Relaxed structures: Cu2CdSn

Films of Cu2CdSn with (11-20) faces were cut to different thicknesses. Each has the bulk's composition, and bare surfaces. The in-plane lattice was held at the bulk's, and all atoms relaxed.

The (11-20) surface of Cu2CdSn (P-6m2), 4.2 Å film, relaxed in PBE (GPAW):
8
Lattice="5.0028 0 0 0 7.2784 0 0 0 15.1091" pbc="T T F"
Cu 1.251 6.069 6.524
Cu 3.752 6.069 6.524
Cd 2.501 1.182 6.552
Sn 0 3.663 6.557
Sn 0 0.024 8.552
Cu 1.251 2.43 8.585
Cu 3.752 2.43 8.585
Cd 2.501 4.821 8.557

The (11-20) surface of Cu2CdSn (P-6m2), 6.3 Å film, relaxed in PBE (GPAW):
12
Lattice="5.0028 0 0 0 7.2784 0 0 0 17.2182" pbc="T T F"
Cu 1.265 6.078 6.525
Cu 3.738 6.078 6.525
Cd 2.501 1.142 6.553
Sn 0 3.739 6.678
Cu 1.259 2.398 8.609
Cu 3.744 2.398 8.609
Cd 2.501 4.82 8.609
Sn 0 7.262 8.609
Sn 0 3.739 10.54
Cd 2.501 1.142 10.666
Cu 1.265 6.078 10.693
Cu 3.738 6.078 10.693

The (11-20) surface of Cu2CdSn (P-6m2), 8.4 Å film, relaxed in PBE (GPAW):
16
Lattice="5.0028 0 0 0 7.2784 0 0 0 19.3273" pbc="T T F"
Cd 2.501 1.142 6.504
Sn 0 3.758 6.597
Cu 1.258 6.071 6.584
Cu 3.745 6.071 6.584
Cu 1.25 2.418 8.54
Cu 3.752 2.418 8.54
Cd 2.501 4.823 8.701
Sn 0 7.266 8.726
Cd 2.501 1.183 10.626
Sn 0 3.627 10.601
Cu 1.25 6.057 10.788
Cu 3.752 6.057 10.788
Sn 0 0.118 12.731
Cu 1.258 2.431 12.743
Cu 3.745 2.431 12.743
Cd 2.501 4.781 12.823
